Trigonal CaMgHg2Al2 from first principles

This crystal was derived from CaMgZn2Al2 (P-3m1) by replacing Zn by Hg.

r2SCAN: meta-GGA DFT (VASP), gave the structure
PBEsol: plane-wave DFT (VASP), relaxed for itself
SevenNet-0: machine-learned potential, relaxed for itself

Computing times, on virtual CPUs of a shared Intel Xeon server
Method | k-points | One run
r2SCAN (VASP) | 10×10×6 | not given
r2SCAN (GPAW) | 10×10×6 | 2.1 min on 8 CPUs
PBEsol (VASP) | 10×10×6 | not given
TM (VASP) | 10×10×6 | not given
HSE06 (VASP) | 8×8×6 | not given
HSEsol (VASP) | 8×8×6 | not given
SevenNet-0 | n/a | under 1 s on 1 CPU
One run is the wall time to compute the 6-atom cell from scratch, at fixed geometry with those k-points, plus any analysis of its bands, orbitals and charges, which differs between methods. HSE06 (VASP) takes its exact exchange from every second k-point along each axis. HSEsol (VASP) takes its exact exchange from every second k-point along each axis.

The density of states is a broadened average over interpolated bands, and can be 20% or more from the value at the Fermi level itself.

The crystal is trigonal (P-3m1). Its primitive cell in extended XYZ format, in Å:
6
Lattice="4.5692 0 0 -2.2846 3.9571 0 0 0 7.227" pbc="T T T"
Mg 0 0 3.614
Al 0 2.638 5.184
Al 2.285 1.319 2.043
Ca 0 0 0
Hg 0 2.638 1.99
Hg 2.285 1.319 5.237

Property | r2SCAN | PBEsol | SevenNet-0
Formation energy (eV/atom) | −0.268 | −0.301 | −0.245
Volume per atom (Å³) | 21.78 | 21.30 | 22.30
Bulk modulus (GPa) | n/a | n/a | 47
Density of states at E_F (states/eV per atom) | 0.30 | 0.34 | n/a

It has no band gap in r2SCAN. It has none in HSE06 or HSEsol either.

At 0 K, SevenNet-0 finds no imaginary vibration in a supercell of 48 atoms.